Relaxed structures: CdZn5SSe5

Shear strain was applied to CdZn5SSe5 between [001] and [010]. The strain is the decrease of the right angle between them, in hundredths of a radian. Indices refer to the conventional cell of the ordered crystal (Cm). Only the atoms relaxed in the strained cells.

CdZn5SSe5 (Cm), relaxed in LDA (CP2K):
{"group": "Cm", "cell": {"a": 14.749, "b": 3.953, "c": 9.471, "beta": 105.74}, "sites": [["Cd", "2a", 0.3854, 0, 0.2778], ["S", "2a", 0.1506, 0.5, 0.6821], ["Se", "2a", 0.0988, 0.5, 0.0659], ["Se", "2a", 0.2571, 0, 0.4159], ["Se", "2a", 0.3151, 0, 0.9953], ["Se", "2a", 0.4321, 0.5, 0.7326], ["Se", "2a", 0.4987, 0.5, 0.3572], ["Zn", "2a", 0.0631, 0, 0.6196], ["Zn", "2a", 0.1132, 0, 0.219], ["Zn", "2a", 0.218, 0.5, 0.9312], ["Zn", "2a", 0.272, 0.5, 0.568], ["Zn", "2a", 0.446, 0, 0.8854]]}

CdZn5SSe5 (Cm), +1.2% shear strain between [001] and [010], relaxed in PBEsol (our DFT code):
12
Lattice="-0.0239 -3.9871 0 -1.9945 1.9815 -7.1539 9.5455 0.0573 0.0001" pbc="T T T"
Se 1.42 1.993 -7.132
Zn 6.661 0.039 -6.379
Se 5.248 -1.949 -6.182
Cd 1.105 0 -5.516
Se 8.242 0.039 -4.507
Zn 4.316 -1.964 -3.893
Se 2.936 0.034 -3.679
Zn 8.003 -1.953 -3.12
S 5.896 -1.963 -2.156
Zn 1.638 0.008 -1.62
Se 0.222 -1.982 -1.411
Zn 5.657 0.032 -0.905

CdZn5SSe5 (Cm), +1.2% shear strain between [001] and [010], relaxed in r2SCAN (our DFT code):
12
Lattice="-0.0241 -4.0121 0 -2.0069 1.9939 -7.2024 9.6062 0.0576 -0.0003" pbc="T T T"
Se 1.431 2.006 -7.181
Zn 6.702 0.039 -6.423
Se 5.282 -1.962 -6.225
Cd 1.108 0 -5.554
Se 8.288 0.039 -4.536
Zn 4.343 -1.975 -3.921
Se 2.955 0.034 -3.705
Zn 8.055 -1.965 -3.139
S 5.934 -1.975 -2.173
Zn 1.654 0.008 -1.63
Se 0.226 -1.995 -1.42
Zn 5.692 0.032 -0.91

CdZn5SSe5 (Cm), +1.2% shear strain between [001] and [010], relaxed in LDA (CP2K):
12
Lattice="-0.0237 -3.9532 0 -1.984 1.9647 -7.0996 9.4712 0.0568 0.0068" pbc="T T T"
Se 1.404 1.976 -7.079
Zn 6.605 0.039 -6.327
Se 5.202 -1.932 -6.13
Cd 1.093 0 -5.47
Se 8.169 0.038 -4.467
Zn 4.282 -1.948 -3.858
Se 2.913 0.033 -3.647
Zn 7.938 -1.937 -3.089
S 5.847 -1.946 -2.135
Zn 1.622 0.008 -1.606
Se 0.218 -1.965 -1.402
Zn 5.616 0.032 -0.892

CdZn5SSe5 (Cm), +2.4% shear strain between [001] and [010], relaxed in PBEsol (our DFT code):
12
Lattice="-0.0478 -3.9871 0 -1.9825 1.9695 -7.1539 9.5455 0.1145 0.0001" pbc="T T T"
Se 1.433 1.993 -7.132
Zn 6.66 0.078 -6.378
Se 5.235 -1.906 -6.182
Cd 1.106 0.001 -5.516
Se 8.242 0.079 -4.508
Zn 4.303 -1.934 -3.893
Se 2.935 0.068 -3.679
Zn 7.991 -1.912 -3.12
S 5.884 -1.933 -2.157
Zn 1.638 0.016 -1.619
Se 0.209 -1.97 -1.411
Zn 5.658 0.064 -0.905

CdZn5SSe5 (Cm), +2.4% shear strain between [001] and [010], relaxed in r2SCAN (our DFT code):
12
Lattice="-0.0481 -4.0121 0 -1.9949 1.9818 -7.2024 9.6062 0.1153 -0.0003" pbc="T T T"
Se 1.443 2.005 -7.181
Zn 6.702 0.078 -6.423
Se 5.27 -1.918 -6.225
Cd 1.109 0 -5.554
Se 8.288 0.079 -4.536
Zn 4.331 -1.945 -3.92
Se 2.955 0.069 -3.705
Zn 8.043 -1.925 -3.139
S 5.922 -1.945 -2.173
Zn 1.654 0.016 -1.63
Se 0.213 -1.983 -1.42
Zn 5.692 0.064 -0.91

CdZn5SSe5 (Cm), +2.4% shear strain between [001] and [010], relaxed in LDA (CP2K):
12
Lattice="-0.0475 -3.9532 0 -1.9721 1.9527 -7.0995 9.4712 0.1136 0.0068" pbc="T T T"
Se 1.417 1.976 -7.08
Zn 6.605 0.078 -6.326
Se 5.19 -1.889 -6.13
Cd 1.093 0.001 -5.47
Se 8.169 0.077 -4.467
Zn 4.27 -1.919 -3.858
Se 2.912 0.066 -3.647
Zn 7.927 -1.897 -3.089
S 5.836 -1.916 -2.135
Zn 1.622 0.016 -1.605
Se 0.205 -1.953 -1.402
Zn 5.617 0.064 -0.892

CdZn5SSe5 (Cm), +3.6% shear strain between [001] and [010], relaxed in PBEsol (our DFT code):
12
Lattice="-0.0718 -3.9871 0 -1.9706 1.9574 -7.1539 9.5455 0.1718 0.0001" pbc="T T T"
Se 1.446 1.993 -7.132
Zn 6.66 0.117 -6.378
Se 5.223 -1.862 -6.181
Cd 1.107 0.002 -5.517
Se 8.243 0.118 -4.508
Zn 4.291 -1.904 -3.892
Se 2.934 0.101 -3.679
Zn 7.98 -1.872 -3.121
S 5.873 -1.903 -2.157
Zn 1.637 0.024 -1.618
Se 0.196 -1.959 -1.41
Zn 5.658 0.095 -0.906

CdZn5SSe5 (Cm), +3.6% shear strain between [001] and [010], relaxed in r2SCAN (our DFT code):
12
Lattice="-0.0722 -4.0121 0 -1.9828 1.9697 -7.2024 9.6062 0.1729 -0.0003" pbc="T T T"
Se 1.456 2.005 -7.182
Zn 6.701 0.117 -6.423
Se 5.257 -1.874 -6.225
Cd 1.11 0.001 -5.554
Se 8.289 0.118 -4.537
Zn 4.318 -1.914 -3.92
Se 2.954 0.103 -3.704
Zn 8.032 -1.884 -3.14
S 5.911 -1.914 -2.174
Zn 1.654 0.025 -1.629
Se 0.2 -1.972 -1.42
Zn 5.693 0.097 -0.91

CdZn5SSe5 (Cm), +3.6% shear strain between [001] and [010], relaxed in LDA (CP2K):
12
Lattice="-0.0712 -3.9532 -0.0001 -1.9602 1.9408 -7.0995 9.4712 0.1704 0.0068" pbc="T T T"
Se 1.429 1.976 -7.08
Zn 6.604 0.116 -6.326
Se 5.177 -1.845 -6.13
Cd 1.094 0.002 -5.47
Se 8.17 0.117 -4.468
Zn 4.258 -1.889 -3.857
Se 2.912 0.1 -3.646
Zn 7.915 -1.856 -3.089
S 5.825 -1.886 -2.135
Zn 1.622 0.023 -1.605
Se 0.193 -1.942 -1.402
Zn 5.617 0.095 -0.893
